Relaxed structures: KAgZrF6

One point defect at a time was put into KAgZrF6: Ag interstitial; He interstitial. The perfect cell has 27 atoms. Its lattice was held, and the atoms relaxed.

KAgZrF6 (P312), relaxed in LDA (CP2K):
{"group": "P312", "cell": {"a": 5.956, "c": 4.946}, "sites": [["Ag", "1d", "1/3", "2/3", 0.5], ["F", "6l", 0.391, 0.0519, 0.7253], ["K", "1a", 0, 0, 0], ["Zr", "1f", "2/3", "1/3", 0.5]]}

A neutral Ag interstitial in KAgZrF6 (P312), 27-atom cell, spin-polarized, relaxed in HSE06 (our DFT code):
{"group": "R3", "cell": {"a": 10.586, "c": 16.082}, "sites": [["Ag", "3a", 0, 0, 0.5289], ["Ag", "9b", 0.0324, 0.2709, 0.5894], ["F", "9b", 0.0151, 0.5552, 0.9145], ["F", "9b", 0.019, 0.8165, 0.4398], ["F", "9b", 0.0574, 0.556, 0.39], ["F", "9b", 0.0761, 0.8801, 0.0874], ["F", "9b", 0.1698, 0.3893, 0.8843], ["F", "9b", 0.1796, 0.7316, 0.531], ["K", "3a", 0, 0, 0.3095], ["K", "3a", 0, 0, 0.7529], ["K", "3a", 0, 0, 0.9755], ["Zr", "9b", 0.0497, 0.6864, 0.8159]]}

A neutral Ag interstitial in KAgZrF6 (P312), 27-atom cell, spin-polarized, relaxed in PBEsol (our DFT code):
{"group": "R3", "cell": {"a": 10.383, "c": 16.141}, "sites": [["Ag", "3a", 0, 0, 0.5277], ["Ag", "9b", 0.0318, 0.2623, 0.5834], ["F", "9b", 0.0142, 0.8171, 0.4402], ["F", "9b", 0.0187, 0.5562, 0.9172], ["F", "9b", 0.0531, 0.5534, 0.3889], ["F", "9b", 0.0805, 0.8892, 0.0915], ["F", "9b", 0.1624, 0.3823, 0.8864], ["F", "9b", 0.1834, 0.737, 0.5294], ["K", "3a", 0, 0, 0.3124], ["K", "3a", 0, 0, 0.7484], ["K", "3a", 0, 0, 0.9747], ["Zr", "9b", 0.0526, 0.6868, 0.8165]]}

A neutral Ag interstitial in KAgZrF6 (P312), 27-atom cell, spin-polarized, relaxed in r2SCAN (our DFT code):
{"group": "R3", "cell": {"a": 10.494, "c": 15.644}, "sites": [["Ag", "3a", 0, 0, 0.5314], ["Ag", "9b", 0.0295, 0.2653, 0.5867], ["F", "9b", 0.0125, 0.8156, 0.4416], ["F", "9b", 0.0197, 0.5597, 0.9227], ["F", "9b", 0.0507, 0.5505, 0.3877], ["F", "9b", 0.0809, 0.8895, 0.0936], ["F", "9b", 0.1621, 0.3822, 0.8896], ["F", "9b", 0.1834, 0.7353, 0.5298], ["K", "3a", 0, 0, 0.3112], ["K", "3a", 0, 0, 0.7496], ["K", "3a", 0, 0, 0.9751], ["Zr", "9b", 0.0521, 0.6869, 0.8184]]}

A neutral Ag interstitial in KAgZrF6 (P312), 27-atom cell, spin-polarized, relaxed in LDA (CP2K):
{"group": "R3", "cell": {"a": 10.316, "c": 14.838}, "sites": [["Ag", "3a", 0, 0, 0.5287], ["Ag", "9b", 0.0256, 0.2638, 0.5815], ["F", "9b", 0.0083, 0.8151, 0.437], ["F", "9b", 0.0192, 0.5605, 0.9271], ["F", "9b", 0.0481, 0.5474, 0.3823], ["F", "9b", 0.0831, 0.8957, 0.0948], ["F", "9b", 0.1612, 0.3797, 0.8922], ["F", "9b", 0.1869, 0.7389, 0.5261], ["K", "3a", 0, 0, 0.3058], ["K", "3a", 0, 0, 0.7438], ["K", "3a", 0, 0, 0.9718], ["Zr", "9b", 0.0514, 0.6861, 0.8168]]}

A neutral He interstitial in KAgZrF6 (P312), 27-atom cell, relaxed in HSE06 (our DFT code):
{"group": "R32", "cell": {"a": 10.586, "c": 16.082}, "sites": [["Ag", "3a", 0, 0, 0], ["Ag", "6c", 0, 0, 0.3239], ["F", "18f", 0.0865, 0.2383, 0.9284], ["F", "18f", 0.0893, 0.5129, 0.9286], ["F", "18f", 0.0926, 0.5191, 0.2669], ["He", "3b", 0, 0, 0.5], ["K", "9e", 0, 0.6677, 0.5], ["Zr", "9d", 0, 0.332, 0]]}

A neutral He interstitial in KAgZrF6 (P312), 27-atom cell, relaxed in PBEsol (our DFT code):
{"group": "R32", "cell": {"a": 10.383, "c": 16.141}, "sites": [["Ag", "3a", 0, 0, 0], ["Ag", "6c", 0, 0, 0.3257], ["F", "18f", 0.0874, 0.2365, 0.9276], ["F", "18f", 0.0908, 0.5157, 0.9282], ["F", "18f", 0.0937, 0.5224, 0.2665], ["He", "3b", 0, 0, 0.5], ["K", "9e", 0, 0.6667, 0.5], ["Zr", "9d", 0, 0.3318, 0]]}

A neutral He interstitial in KAgZrF6 (P312), 27-atom cell, relaxed in r2SCAN (our DFT code):
{"group": "R32", "cell": {"a": 10.494, "c": 15.644}, "sites": [["Ag", "3a", 0, 0, 0], ["Ag", "6c", 0, 0, 0.3226], ["F", "18f", 0.0849, 0.2352, 0.9253], ["F", "18f", 0.09, 0.5139, 0.926], ["F", "18f", 0.0944, 0.523, 0.2663], ["He", "3b", 0, 0, 0.5], ["K", "9e", 0, 0.6667, 0.5], ["Zr", "9d", 0, 0.3315, 0]]}
